Relaxed structures: Cs3KAg2Sb2

In Cs3KAg2Sb2, one Ag atom in 8 was replaced by Au, Hg or Pb. All runs used one cell of 32 atoms, in which the atoms and the lattice relaxed.

Cs3KAg2Sb2 (Pm), relaxed in r2SCAN:
{"group": "Pm", "cell": {"a": 6.767, "b": 6.659, "c": 7.519, "beta": 106.64}, "sites": [["Ag", "2c", 0.5192, 0.2438, 0.1819], ["Cs", "1a", 0.3353, 0, 0.6794], ["Cs", "1a", 0.9758, 0, 0.0014], ["Cs", "1b", 0.0657, 0.5, 0.3459], ["K", "1b", 0.7198, 0.5, 0.6649], ["Sb", "1a", 0.7607, 0, 0.4401], ["Sb", "1b", 0.307, 0.5, 0.9181]]}

Au substituting for Ag in Cs3KAg2Sb2 (Pm), 1 in 8, relaxed in r2SCAN:
32
Lattice="-4.6392 -6.702 -7.0947 4.6583 -6.7168 7.0961 -8.8357 0.0121 7.3088" pbc="T T T"
Sb -4.143 -6.781 -3.028
Ag -3.123 -8.535 -1.253
Au -3.104 -5.058 -1.284
Cs -6.553 -6.701 0.087
Cs -13.286 -6.673 0.219
Sb -2.32 -3.292 0.553
Sb -2.175 -10.127 0.7
Cs -2.948 -6.685 2.23
K 1.204 -3.364 2.356
Cs -2.922 -0.022 2.386
K -5.507 -10.063 2.517
K 1.22 -10.072 2.474
Cs -9.646 -6.695 2.451
K -5.604 -3.337 2.505
Sb 0.419 -6.622 3.952
Sb -6.26 -6.693 4.114
Cs -1.853 -3.372 4.689
Cs -8.517 -10.073 4.844
Cs -1.718 -10.056 4.795
Cs -8.582 -3.342 4.844
Ag 1.539 -8.187 5.826
Ag 1.533 -5.05 5.847
Ag -5.188 -11.79 5.95
Ag -5.191 -8.344 5.95
Ag -5.21 -5.04 5.956
Ag -5.214 -1.633 5.955
Cs -8.732 -6.702 7.218
Cs -1.92 -6.683 7.176
Sb -4.331 -10.067 7.835
Sb -4.313 -3.335 7.842
Cs -5.037 -6.7 9.51
Sb -1.652 -6.72 11.208

Au substituting for Ag in Cs3KAg2Sb2 (Pm), 1 in 8, relaxed in PBEsol:
32
Lattice="-4.6498 -6.5613 -6.9502 4.6624 -6.5724 6.9526 -8.7495 0.0071 7.0948" pbc="T T T"
Sb -4.198 -6.64 -3.008
Au -3.096 -4.984 -1.263
Ag -3.117 -8.327 -1.24
Cs -6.547 -6.567 0.063
Cs -13.25 -6.541 0.147
Sb -2.265 -3.234 0.543
Sb -2.13 -9.9 0.677
Cs -2.942 -6.546 2.208
K 1.252 -3.292 2.28
K -5.426 -9.851 2.418
K 1.262 -9.855 2.392
Cs -9.607 -6.558 2.382
K -5.513 -3.27 2.401
Sb 0.396 -6.485 3.854
Sb -6.258 -6.552 3.981
Cs -1.798 -3.296 4.56
Cs -8.43 -9.861 4.682
Cs -1.671 -9.85 4.661
Cs -8.492 -3.275 4.676
Ag 1.552 -8.018 5.7
Ag 1.546 -4.935 5.713
Ag -5.137 -11.556 5.791
Ag -5.138 -8.159 5.79
Ag -5.154 -4.939 5.794
Ag -5.158 -1.596 5.793
Cs -8.678 -6.561 7.018
Cs -1.907 -6.542 7.002
Sb -4.23 -9.857 7.639
Sb -4.207 -3.265 7.649
Cs -4.983 -6.559 9.291
Cs 1.738 -6.593 9.28
Sb -1.635 -6.58 10.927

Au substituting for Ag in Cs3KAg2Sb2 (Pm), 1 in 8, relaxed in HSE06:
32
Lattice="-4.7872 -6.7504 -7.0506 4.804 -6.7653 7.0538 -8.9595 0.0095 7.1625" pbc="T T T"
Sb -4.298 -6.801 -3.018
Ag -3.202 -8.54 -1.254
Au -3.197 -5.099 -1.284
Cs -13.619 -6.733 0.125
Cs -6.738 -6.749 0.064
Sb -2.312 -3.347 0.525
Sb -2.183 -10.175 0.646
Cs -3.018 -6.742 2.278
K 1.306 -3.397 2.296
K -5.557 -10.138 2.386
K 1.311 -10.141 2.365
Cs -9.858 -6.747 2.398
K -5.641 -3.365 2.377
Sb 0.439 -6.685 3.951
Sb -6.409 -6.748 4.055
Cs -1.793 -3.387 4.605
Cs -8.617 -10.137 4.696
Cs -1.671 -10.138 4.697
Cs -8.678 -3.378 4.692
Ag -5.268 -11.85 5.846
Ag -5.273 -8.425 5.846
Ag 1.591 -8.307 5.773
Ag -5.288 -5.068 5.849
Ag 1.594 -5.073 5.797
Ag -5.29 -1.669 5.847
Cs -8.9 -6.744 7.121
Cs -1.964 -6.739 7.103
Sb -4.302 -10.137 7.704
Sb -4.296 -3.367 7.707
Cs -5.085 -6.752 9.431
Cs 1.807 -6.778 9.421
Sb -1.628 -6.768 11.102

Hg substituting for Ag in Cs3KAg2Sb2 (Pm), 1 in 8, spin-polarized, relaxed in r2SCAN:
32
Lattice="-4.7164 -6.6847 -7.1649 4.6593 -6.6843 7.2027 -8.8298 -0.0586 7.3432" pbc="T T T"
Sb -4.239 -6.862 -3.023
Hg -3.082 -4.642 -1.667
Ag -3.233 -8.601 -1.248
Cs -6.642 -6.743 0.102
Cs -13.372 -6.764 0.243
Sb -2.252 -10.142 0.712
Sb -2.209 -3.296 0.709
K 1.176 -9.935 2.292
Cs -2.969 -6.716 2.31
K 1.182 -3.41 2.427
Cs -2.926 -0.026 2.446
K -5.612 -10.067 2.544
Cs -9.732 -6.685 2.478
K -5.574 -3.36 2.519
Sb 0.419 -6.708 4.061
Sb -6.315 -6.72 4.158
Cs -1.87 -10.026 4.728
Cs -1.893 -3.466 4.797
Cs -8.633 -10.1 4.857
Cs -8.498 -3.301 4.87
Ag 1.536 -8.312 5.925
Ag 1.526 -5.098 5.927
Ag -5.244 -11.76 6.038
Ag -5.23 -8.343 6.02
Ag -5.24 -5.111 6.038
Ag -5.213 -1.637 6.028
Cs -8.772 -6.731 7.268
Cs -1.898 -6.722 7.296
Sb -4.3 -10.05 7.897
Sb -4.366 -3.373 7.915
Cs -5.03 -6.727 9.639
Sb -1.652 -6.702 11.372

Hg substituting for Ag in Cs3KAg2Sb2 (Pm), 1 in 8, spin-polarized, relaxed in PBEsol:
32
Lattice="-4.6746 -6.5305 -7.0392 4.6683 -6.5297 7.0429 -8.7288 -0.0061 7.1515" pbc="T T T"
Cs -7.566 -6.51 -4.629
Sb -4.188 -6.589 -3.016
Hg -3.2 -4.527 -1.44
Ag -3.148 -8.347 -1.306
Cs -6.586 -6.55 0.043
Cs -13.236 -6.53 0.158
Sb -2.172 -9.868 0.638
Sb -2.079 -3.164 0.719
Cs -2.92 -6.535 2.248
K 1.203 -9.76 2.269
K -5.496 -9.817 2.381
Cs -9.607 -6.539 2.36
K -5.454 -3.255 2.425
K 1.274 -3.33 2.368
Sb 0.413 -6.565 3.942
Sb -6.255 -6.533 3.994
Cs -1.875 -9.752 4.561
Cs -8.46 -9.829 4.69
Cs -1.785 -3.343 4.68
Cs -8.437 -3.223 4.687
Ag -5.148 -8.116 5.842
Ag 1.567 -8.078 5.818
Ag -5.143 -4.96 5.848
Ag 1.555 -4.986 5.78
Ag -5.148 -11.482 5.851
Ag -5.142 -1.603 5.854
Cs -1.865 -6.556 7.109
Cs -8.617 -6.537 7.091
Sb -4.214 -9.798 7.704
Sb -4.218 -3.284 7.719
Cs -4.948 -6.546 9.416
Sb -1.607 -6.544 11.07

Hg substituting for Ag in Cs3KAg2Sb2 (Pm), 1 in 8, spin-polarized, relaxed in HSE06:
32
Lattice="-4.8725 -6.7861 -7.0593 4.776 -6.7803 7.1162 -8.9789 -0.096 7.1746" pbc="T T T"
Sb -4.463 -7.032 -2.929
Hg -3.017 -4.846 -1.754
Ag -3.336 -8.713 -1.161
Cs -6.904 -6.867 0.116
Cs -13.731 -6.903 0.186
Sb -2.328 -3.411 0.647
Sb -2.246 -10.301 0.716
K 1.292 -9.995 2.178
Cs -3.084 -6.842 2.342
K -5.664 -3.441 2.394
K 1.235 -3.432 2.363
Cs -3.014 -0.077 2.406
K -5.648 -10.235 2.457
Cs -10.026 -6.788 2.453
Sb 0.414 -6.781 4.036
Sb -6.505 -6.84 4.093
Cs -8.76 -10.255 4.713
Cs -1.743 -10.241 4.675
Cs -1.878 -3.521 4.694
Cs -8.629 -3.375 4.718
Ag -5.369 -11.915 5.91
Ag -5.348 -8.507 5.886
Ag 1.546 -8.438 5.858
Ag -5.373 -5.178 5.909
Ag 1.577 -5.151 5.867
Ag -5.331 -1.713 5.893
Cs -8.996 -6.835 7.142
Cs -2.006 -6.838 7.176
Sb -4.314 -10.206 7.725
Sb -4.407 -3.446 7.759
Cs -5.125 -6.836 9.51
Sb -1.671 -6.81 11.204

Pb substituting for Ag in Cs3KAg2Sb2 (Pm), 1 in 8, relaxed in r2SCAN:
32
Lattice="-4.7664 -6.6131 -7.2831 4.6959 -6.5771 7.2972 -8.8728 -0.0549 7.424" pbc="T T T"
Sb -4.605 -6.805 -3.165
Pb -2.474 -5.294 -1.747
Ag -3.259 -8.309 -1.298
Cs -6.641 -6.625 0.122
Cs -13.507 -6.616 0.154
Sb -2.239 -9.915 0.615
Sb -2.712 -3.351 0.554
Cs -2.917 -6.631 2.328
K -5.608 -9.892 2.539
K 1.207 -9.881 2.491
Cs -9.817 -6.622 2.482
K 1.104 -3.307 2.487
K -5.77 -3.328 2.556
Sb -6.305 -6.66 4.149
Sb 0.429 -6.496 4.074
Cs -8.708 -9.871 4.839
Cs -2.064 -3.358 4.758
Cs -1.759 -9.947 4.922
Cs -8.423 -3.238 5.075
Ag 1.481 -8.103 5.943
Ag -5.218 -8.252 6.047
Ag 1.515 -4.914 5.978
Ag -5.291 -11.533 6.113
Ag -5.25 -5.094 6.078
Ag -5.237 -1.508 6.11
Cs -1.93 -6.597 7.349
Cs -8.411 -6.813 7.548
Sb -4.371 -9.877 8.03
Sb -4.478 -3.32 7.966
Cs 1.629 -6.593 9.609
Cs -4.996 -6.596 9.833
Sb -1.639 -6.501 11.517

Pb substituting for Ag in Cs3KAg2Sb2 (Pm), 1 in 8, relaxed in PBEsol:
32
Lattice="-4.77 -6.4786 -7.1117 4.7008 -6.4362 7.1181 -8.7932 -0.0492 7.1887" pbc="T T T"
Sb -4.62 -6.641 -3.106
Pb -2.498 -5.097 -1.733
Ag -3.243 -8.122 -1.3
Cs -13.483 -6.504 0.087
Cs -6.668 -6.497 0.087
Sb -2.191 -9.694 0.586
Sb -2.525 -3.258 0.635
K 1.248 -9.666 2.334
Cs -2.927 -6.498 2.302
K -5.543 -9.685 2.414
Cs -9.782 -6.493 2.374
K 1.146 -3.239 2.41
K -5.63 -3.254 2.46
Sb -6.322 -6.529 4.001
Sb 0.412 -6.405 3.98
Cs -1.973 -3.289 4.644
Cs -8.629 -9.667 4.657
Cs -1.732 -9.727 4.722
Cs -8.343 -3.183 4.85
Ag 1.524 -7.982 5.811
Ag 1.526 -4.823 5.83
Ag -5.238 -11.282 5.91
Ag -5.189 -8.086 5.866
Ag -5.2 -4.999 5.886
Ag -5.194 -1.483 5.915
Cs -1.921 -6.465 7.161
Cs -8.422 -6.602 7.297
Sb -4.378 -3.258 7.742
Sb -4.236 -9.676 7.796
Cs 1.642 -6.418 9.407
Cs -4.963 -6.469 9.567
Sb -1.638 -6.357 11.189

Pb substituting for Ag in Cs3KAg2Sb2 (Pm), 1 in 8, relaxed in HSE06:
32
Lattice="-4.8916 -6.6952 -7.1671 4.8445 -6.6783 7.1823 -9.0389 -0.0399 7.2476" pbc="T T T"
Sb -4.708 -6.869 -3.083
Pb -2.58 -5.246 -1.778
Ag -3.301 -8.373 -1.265
Cs -6.864 -6.707 0.111
Sb -2.224 -10.028 0.595
Sb -2.694 -3.404 0.587
K 1.317 -9.981 2.317
Cs -3.004 -6.724 2.336
K -5.65 -10.023 2.434
Cs -10.039 -6.706 2.412
K 1.246 -3.357 2.442
K -5.82 -3.383 2.452
Sb 0.458 -6.601 4.043
Sb -6.466 -6.742 4.074
Cs -8.788 -10.004 4.696
Cs -1.973 -3.402 4.676
Cs -1.689 -10.096 4.779
Cs -8.593 -3.298 4.886
Ag 1.525 -8.307 5.829
Ag -5.323 -8.365 5.923
Ag -5.353 -5.114 5.932
Ag 1.588 -4.961 5.881
Ag -5.377 -11.684 5.967
Ag -5.356 -1.595 5.953
Cs -1.99 -6.703 7.227
Cs -9.038 -13.367 7.282
Cs -8.693 -6.815 7.361
Sb -4.344 -10.019 7.835
Sb -4.461 -3.367 7.802
Cs 1.695 -6.688 9.505
Cs -5.091 -6.702 9.654
Sb -1.663 -6.619 11.323
